Computed properties of HfZr3Mo4Si4 (Pm)

This crystal was built from HfMoSi (Pnma) by replacing 75% of the Hf by Zr in an ordered pattern.

r2SCAN: meta-GGA DFT (our DFT code), gave the structure
HSE06: hybrid DFT (our DFT code), at the r2SCAN geometry
SevenNet-l3i5: machine-learned potential, relaxed for itself

Computing times, on virtual CPUs of a shared AMD EPYC server
Method | k-points | One run
r2SCAN (our DFT code) | 5×9×4 | 2.3 min on 1 CPU
r2SCAN (VASP) | 5×9×4 | not given
SCAN+rVV10 (VASP) | 5×9×4 | not given
r2SCAN+SOC (our DFT code) | 5×9×4 | 3 min on 2 CPUs
HSE06 (our DFT code) | 5×9×4 | 1.7 min on 8 CPUs
SevenNet-l3i5 | n/a | under 1 s on 1 CPU
One run is the wall time to compute the 12-atom cell from scratch, at fixed geometry with those k-points, plus any analysis of its bands, orbitals and charges, which differs between methods.

HSE06 tends to make a metal's bands too wide and its moments too large, so a GGA is often nearer to measurement. The density of states is a broadened average over interpolated bands, and can be 20% or more from the value at the Fermi level itself. The k-mesh alone can make changes of about 3% in the density of states, so its trend here is hardly resolved.

The crystal is monoclinic (Pm). Its primitive cell in fractional coordinates:
a, b, c = 6.973, 3.513, 8.208 Å; α, β, γ = 90°, 89.98°, 90°
Si 0.7576 0.25 0.3621
Si 0.2433 0.75 0.6369
Si 0.7436 0.75 0.8636
Si 0.255 0.25 0.1371
Mo 0.6324 0.25 0.0618
Mo 0.3685 0.75 0.9395
Mo 0.8688 0.75 0.5605
Mo 0.1308 0.25 0.4381
Zr 0.544 0.25 0.668
Zr 0.4566 0.75 0.3317
Zr 0.0435 0.25 0.8331
Hf 0.956 0.75 0.1677

At 0 K, SevenNet-l3i5 finds no imaginary vibration in a supercell of 48 atoms.

Formation energy (eV/atom): r2SCAN gives −0.759, SevenNet-l3i5 gives −0.740
Volume per atom (Å³): r2SCAN gives 16.75, SevenNet-l3i5 gives 16.94
Bulk modulus (GPa): SevenNet-l3i5 gives 156
Density of states within 0.4 eV of E_F (states/eV per atom): r2SCAN gives 0.43, HSE06 gives 0.34

It has no band gap in r2SCAN, and the states at the Fermi level are mainly Mo d and Zr d. It has none in HSE06 either.